Relaxed structures: BaSi2

A uniaxial stress strained BaSi2 along [1-100]. Positive strain is tensile. The atoms and the rest of the lattice relaxed, so that the only stress is the imposed one.

BaSi2 (P-3m1), relaxed in LDA (GPAW):
{"group": "P-3m1", "cell": {"a": 4.018, "c": 5.16}, "sites": [["Ba", "1a", 0, 0, 0], ["Si", "2d", "1/3", "2/3", 0.4433]]}

BaSi2 (P-3m1), relaxed in MS-PBEl (VASP):
{"group": "P-3m1", "cell": {"a": 4.049, "c": 5.431}, "sites": [["Ba", "1a", 0, 0, 0], ["Si", "2d", "1/3", "2/3", 0.4331]]}

BaSi2 (P-3m1), -1% uniaxial strain along [1-100], relaxed in r2SCAN (VASP):
{"group": "C2/m", "cell": {"a": 6.949, "b": 4.069, "c": 5.387, "beta": 90.34}, "sites": [["Ba", "2a", 0, 0, 0], ["Si", "4i", 0.167, 0.5, 0.4363]]}

BaSi2 (P-3m1), -1% uniaxial strain along [1-100], relaxed in PBEsol (VASP):
{"group": "C2/m", "cell": {"a": 6.921, "b": 4.05, "c": 5.21, "beta": 90.31}, "sites": [["Ba", "2a", 0, 0, 0], ["Si", "4i", 0.1671, 0.5, 0.4408]]}

BaSi2 (P-3m1), -1% uniaxial strain along [1-100], relaxed in LDA (GPAW):
{"group": "C2/m", "cell": {"a": 6.889, "b": 4.031, "c": 5.177, "beta": 90.3}, "sites": [["Ba", "2a", 0, 0, 0], ["Si", "4i", 0.1672, 0.5, 0.4426]]}

BaSi2 (P-3m1), -1% uniaxial strain along [1-100], relaxed in MS-PBEl (VASP):
{"group": "C2/m", "cell": {"a": 6.943, "b": 4.063, "c": 5.442, "beta": 90.35}, "sites": [["Ba", "2a", 0, 0, 0], ["Si", "4i", 0.1669, 0.5, 0.4332]]}

BaSi2 (P-3m1), -1% uniaxial strain along [1-100], relaxed in WC (SIESTA):
{"group": "C2/m", "cell": {"a": 6.973, "b": 4.081, "c": 5.23, "beta": 90.33}, "sites": [["Ba", "2a", 0, 0, 0], ["Si", "4i", 0.1671, 0.5, 0.4367]]}

BaSi2 (P-3m1), -2% uniaxial strain along [1-100], relaxed in r2SCAN (VASP):
{"group": "C2/m", "cell": {"a": 6.879, "b": 4.082, "c": 5.402, "beta": 90.68}, "sites": [["Ba", "2a", 0, 0, 0], ["Si", "4i", 0.1673, 0.5, 0.4359]]}

BaSi2 (P-3m1), -2% uniaxial strain along [1-100], relaxed in PBEsol (VASP):
{"group": "C2/m", "cell": {"a": 6.851, "b": 4.067, "c": 5.223, "beta": 90.64}, "sites": [["Ba", "2a", 0, 0, 0], ["Si", "4i", 0.1677, 0.5, 0.4407]]}

BaSi2 (P-3m1), -2% uniaxial strain along [1-100], relaxed in LDA (GPAW):
{"group": "C2/m", "cell": {"a": 6.82, "b": 4.046, "c": 5.192, "beta": 90.62}, "sites": [["Ba", "2a", 0, 0, 0], ["Si", "4i", 0.1677, 0.5, 0.4423]]}

BaSi2 (P-3m1), -2% uniaxial strain along [1-100], relaxed in MS-PBEl (VASP):
{"group": "C2/m", "cell": {"a": 6.873, "b": 4.078, "c": 5.452, "beta": 90.73}, "sites": [["Ba", "2a", 0, 0, 0], ["Si", "4i", 0.1672, 0.5, 0.4333]]}

BaSi2 (P-3m1), -2% uniaxial strain along [1-100], relaxed in WC (SIESTA):
{"group": "C2/m", "cell": {"a": 6.903, "b": 4.099, "c": 5.242, "beta": 90.7}, "sites": [["Ba", "2a", 0, 0, 0], ["Si", "4i", 0.1675, 0.5, 0.4366]]}

BaSi2 (P-3m1), -3% uniaxial strain along [1-100], relaxed in r2SCAN (VASP):
{"group": "C2/m", "cell": {"a": 6.809, "b": 4.098, "c": 5.414, "beta": 91.06}, "sites": [["Ba", "2a", 0, 0, 0], ["Si", "4i", 0.1677, 0.5, 0.4358]]}

BaSi2 (P-3m1), -3% uniaxial strain along [1-100], relaxed in PBEsol (VASP):
{"group": "C2/m", "cell": {"a": 6.781, "b": 4.083, "c": 5.239, "beta": 90.98}, "sites": [["Ba", "2a", 0, 0, 0], ["Si", "4i", 0.1682, 0.5, 0.4402]]}

BaSi2 (P-3m1), -3% uniaxial strain along [1-100], relaxed in LDA (GPAW):
{"group": "C2/m", "cell": {"a": 6.75, "b": 4.063, "c": 5.207, "beta": 90.96}, "sites": [["Ba", "2a", 0, 0, 0], ["Si", "4i", 0.1683, 0.5, 0.4418]]}

BaSi2 (P-3m1), -3% uniaxial strain along [1-100], relaxed in MS-PBEl (VASP):
{"group": "C2/m", "cell": {"a": 6.803, "b": 4.094, "c": 5.463, "beta": 91.12}, "sites": [["Ba", "2a", 0, 0, 0], ["Si", "4i", 0.1674, 0.5, 0.4333]]}

BaSi2 (P-3m1), -3% uniaxial strain along [1-100], relaxed in WC (SIESTA):
{"group": "C2/m", "cell": {"a": 6.833, "b": 4.117, "c": 5.257, "beta": 91.08}, "sites": [["Ba", "2a", 0, 0, 0], ["Si", "4i", 0.168, 0.5, 0.4363]]}

BaSi2 (P-3m1), -3% uniaxial strain along [1-100], other dimensions held, relaxed in r2SCAN (VASP):
{"group": "C2/m", "cell": {"a": 6.809, "b": 4.053, "c": 5.374, "beta": 90.0}, "sites": [["Ba", "2a", 0, 0, 0], ["Si", "4i", 0.1678, 0.5, 0.5631]]}

BaSi2 (P-3m1), -3% uniaxial strain along [1-100], other dimensions held, relaxed in PBEsol (VASP):
{"group": "C2/m", "cell": {"a": 6.781, "b": 4.036, "c": 5.197, "beta": 90.0}, "sites": [["Ba", "2a", 0, 0, 0], ["Si", "4i", 0.1681, 0.5, 0.5585]]}

BaSi2 (P-3m1), -3% uniaxial strain along [1-100], other dimensions held, relaxed in LDA (GPAW):
{"group": "C2/m", "cell": {"a": 6.75, "b": 4.018, "c": 5.16, "beta": 90.0}, "sites": [["Ba", "2a", 0, 0, 0], ["Si", "4i", 0.1682, 0.5, 0.5567]]}

BaSi2 (P-3m1), -3% uniaxial strain along [1-100], other dimensions held, relaxed in MS-PBEl (VASP):
{"group": "C2/m", "cell": {"a": 6.802, "b": 4.049, "c": 5.431, "beta": 90.0}, "sites": [["Ba", "2a", 0, 0, 0], ["Si", "4i", 0.1677, 0.5, 0.566]]}

BaSi2 (P-3m1), -3% uniaxial strain along [1-100], other dimensions held, relaxed in WC (SIESTA):
{"group": "C2/m", "cell": {"a": 6.832, "b": 4.067, "c": 5.216, "beta": 90.0}, "sites": [["Ba", "2a", 0, 0, 0], ["Si", "4i", 0.168, 0.5, 0.5624]]}
